Relaxed structures: ZnO

In ZnO, a fraction x of the Zn atoms was replaced by La. Every composition used one cell of 8 atoms with 4 of these sites, and the atoms and the lattice relaxed.

ZnO (F-43m), relaxed in PBE (SIESTA):
{"group": "F-43m", "cell": {"a": 4.602}, "sites": [["O", "4d", 0.25, 0.25, 0.75], ["Zn", "4a", 0, 0, 0]]}

LaZn3O4 (P-43m), relaxed in PBEsol (Quantum ESPRESSO):
{"group": "P-43m", "cell": {"a": 4.841}, "sites": [["La", "1b", 0.5, 0.5, 0.5], ["O", "4e", 0.2279, 0.2279, 0.2279], ["Zn", "3d", 0, 0, 0.5]]}

LaZn3O4 (P-43m), relaxed in PBE (SIESTA):
{"group": "P-43m", "cell": {"a": 4.913}, "sites": [["La", "1b", 0.5, 0.5, 0.5], ["O", "4e", 0.2291, 0.2291, 0.2291], ["Zn", "3d", 0, 0, 0.5]]}

LaZnO2 (P4/mmm), relaxed in r2SCAN (VASP):
{"group": "P4/mmm", "cell": {"a": 4.041, "c": 3.398}, "sites": [["La", "1d", 0.5, 0.5, 0.5], ["O", "2f", 0, 0.5, 0], ["Zn", "1a", 0, 0, 0]]}

LaZnO2 (P4/mmm), relaxed in PBEsol (Quantum ESPRESSO):
{"group": "P4/mmm", "cell": {"a": 4.02, "c": 3.353}, "sites": [["La", "1d", 0.5, 0.5, 0.5], ["O", "2f", 0, 0.5, 0], ["Zn", "1a", 0, 0, 0]]}

LaZnO2 (P4/mmm), relaxed in PBE (SIESTA):
{"group": "P4/mmm", "cell": {"a": 4.079, "c": 3.404}, "sites": [["La", "1d", 0.5, 0.5, 0.5], ["O", "2f", 0, 0.5, 0], ["Zn", "1a", 0, 0, 0]]}

La3ZnO4 (P-43m), unstable to distortion according to a learned potential, relaxed in PBEsol (Quantum ESPRESSO):
{"group": "P-43m", "cell": {"a": 5.603}, "sites": [["La", "3c", 0, 0.5, 0.5], ["O", "4e", 0.2942, 0.2942, 0.7058], ["Zn", "1a", 0, 0, 0]]}

La3ZnO4 (P-43m), unstable to distortion according to a learned potential, relaxed in PBE (SIESTA):
{"group": "P-43m", "cell": {"a": 5.656}, "sites": [["La", "3c", 0, 0.5, 0.5], ["O", "4e", 0.2919, 0.2919, 0.7081], ["Zn", "1a", 0, 0, 0]]}

LaO (F-43m), relaxed in r2SCAN (VASP):
{"group": "F-43m", "cell": {"a": 5.654}, "sites": [["La", "4a", 0, 0, 0], ["O", "4d", 0.25, 0.25, 0.75]]}

LaO (F-43m), relaxed in PBEsol (Quantum ESPRESSO):
{"group": "F-43m", "cell": {"a": 5.599}, "sites": [["La", "4a", 0, 0, 0], ["O", "4d", 0.25, 0.25, 0.75]]}

LaO (F-43m), relaxed in PBE (SIESTA):
{"group": "F-43m", "cell": {"a": 5.676}, "sites": [["La", "4a", 0, 0, 0], ["O", "4d", 0.25, 0.25, 0.75]]}
